Computed properties of Pb2F3Cl (R3m)

This crystal was derived from Sr2F3Cl (R3m; itself made from SrF2 by substitution) by replacing Sr by Pb.

Method
PBEsol: plane-wave DFT (our DFT code), gave the structure
G0W0@PBEsol: many-body GW (VASP), at the PBEsol geometry
SevenNet-0: machine-learned potential, relaxed for itself
r2SCAN: meta-GGA DFT (our DFT code), at the PBEsol geometry

Computing times, on virtual CPUs of a shared Intel Xeon (Granite Rapids) server
Method | k-points | One run
PBEsol (our DFT code) | 7×7×7 | 15 s on 1 CPU
r2SCAN (our DFT code) | 7×7×7 | 38 s on 1 CPU
HSE06@PBE (GPAW) | 4×4×4 | not given
G0W0@PBEsol (VASP) | 3×3×3 | not given
SevenNet-0 | n/a | under 1 s on 1 CPU
One run is the wall time to compute the 6-atom cell from scratch, at fixed geometry with those k-points, plus any analysis of its bands, orbitals and charges, which differs between methods.

The G0W0@PBEsol k-mesh misses a band edge, which was reached by a step of 0.25 eV along the PBEsol bands. Spin-orbit coupling is left out of the properties listed below, though the crystal holds Pb. In r2SCAN, the conduction edge lies off the points of symmetry and was only roughly located, which at times puts the electron mass 10% or more off.

Structure
data_Pb2F3Cl
_symmetry_space_group_name_H-M 'R3m'
_symmetry_Int_Tables_number 160
_cell_length_a 4.191
_cell_length_b 4.191
_cell_length_c 24.348
_cell_angle_alpha 90
_cell_angle_beta 90
_cell_angle_gamma 120
loop_
_atom_site_label
_atom_site_fract_x
_atom_site_fract_y
_atom_site_fract_z
F1 0 0 0.8793
F2 0 0 0.6124
F3 0 0 0.1497
Cl1 0 0 0.3786
Pb1 0 0 0.9764
Pb2 0 0 0.5036

Properties
Property | Method and value
Band gap (eV) | PBEsol gives 3.85, G0W0@PBEsol gives 5.64, r2SCAN gives 4.38
Formation energy (eV/atom) | PBEsol gives −2.028, SevenNet-0 gives −2.067
Volume per atom (Å³) | PBEsol gives 20.57, SevenNet-0 gives 21.73
Mean static permittivity | PBEsol gives 21.6
Bulk modulus (GPa) | PBEsol gives 43, SevenNet-0 gives 35
Harmonic-mean electron mass (m_e) | PBEsol gives 0.810, r2SCAN gives 0.849

In PBEsol the gap is indirect; the valence edge is mainly Cl p, Pb s and F p; the conduction edge is mainly Pb p.

Stability
At 0 K, PBEsol finds no imaginary vibration at the zone centre.